Tetragonal RbKMg2Sb2 from first principles

RbKMg2Sb2 was modelled from RbKMg2P2 (P4mm) by replacing P by Sb.

VASP relaxed the cell in r2SCAN, with PBE PAW potentials (Mg, K_sv, Rb_sv, Sb), a 450 eV cutoff, Gaussian smearing of 0.02 eV. That geometry also served for the hybrid HSE06 (VASP).

Computing times, on virtual CPUs of a shared Intel Xeon server
Method | k-points | One run
r2SCAN (VASP) | 6×6×3 | not given
MS2 (GPAW) | 6×6×3 | 5.6 min on 2 CPUs
HLE17 (VASP) | 6×6×3 | not given
HSE06 (VASP) | 3×3×2 | not given
DD-RSH-CAM (VASP) | 3×3×2 | not given
One run is the wall time to compute the 6-atom cell from scratch, at fixed geometry with those k-points, plus any analysis of its bands, orbitals and charges, which differs between methods. One run of DD-RSH-CAM (VASP) leaves out the run for its permittivity.

Spin-orbit coupling is left out of the gap, though the crystal holds Sb. A mobility here is the drift mobility that phonons alone allow, with no impurities, defects or alloy disorder; a Hall mobility can be 0.6 to 2 times that. It is from the Boltzmann equation at the r2SCAN geometry, with bands fitted to a separate HSE06 run and spin–orbit coupling added. The phonons and couplings are PBEsol's, as the program for them takes no meta-GGA. The phonons are adjusted to match the speeds of sound and zone-centre vibrations of r2SCAN (VASP), and PBEsol's permittivity is lowered by a rule tuned to measured ones. In tests with r2SCAN the mobility was 0.7 to 1.2 times the highest measured one for the purest crystals (Si, Ge, GaAs and InP). Across 33 crystals this ratio was typically 1.3, as it was with PBEsol, and between 0.8 and 5 in four cases out of five. A change of under about 10% can be numerical.

The crystal is tetragonal (P4mm). Its primitive cell in extended XYZ format, in Å:
6
Lattice="4.8543 0 0 0 4.8543 0 0 0 8.4463" pbc="T T T"
Mg 2.427 0 5.386
Mg 0 2.427 5.386
Sb 0 0 3.746
Sb 2.427 2.427 7.012
K 2.427 2.427 2.479
Rb 0 0 8.409

Method | Band gap (eV) | Formation energy (eV/atom) | Volume per atom (Å³) | Hole mobility at 300 K (mean over directions), in cm²/(V s)
r2SCAN | 1.60 | −0.734 | 33.17 | 45.0
HSE06 | 1.76 | n/a | n/a | n/a

In r2SCAN the gap is nearly direct; the valence edge is mainly Sb p; the conduction edge is mainly Mg s. Local-orbital PBEsol+D3(BJ) in the program GPAW disagrees on the band gap, giving 1.01 eV. PBEsol+D3(BJ) in the program GPAW disagrees on the volume per atom, giving 30.15 Å³.

At 0 K, r2SCAN finds no imaginary vibration at the zone centre.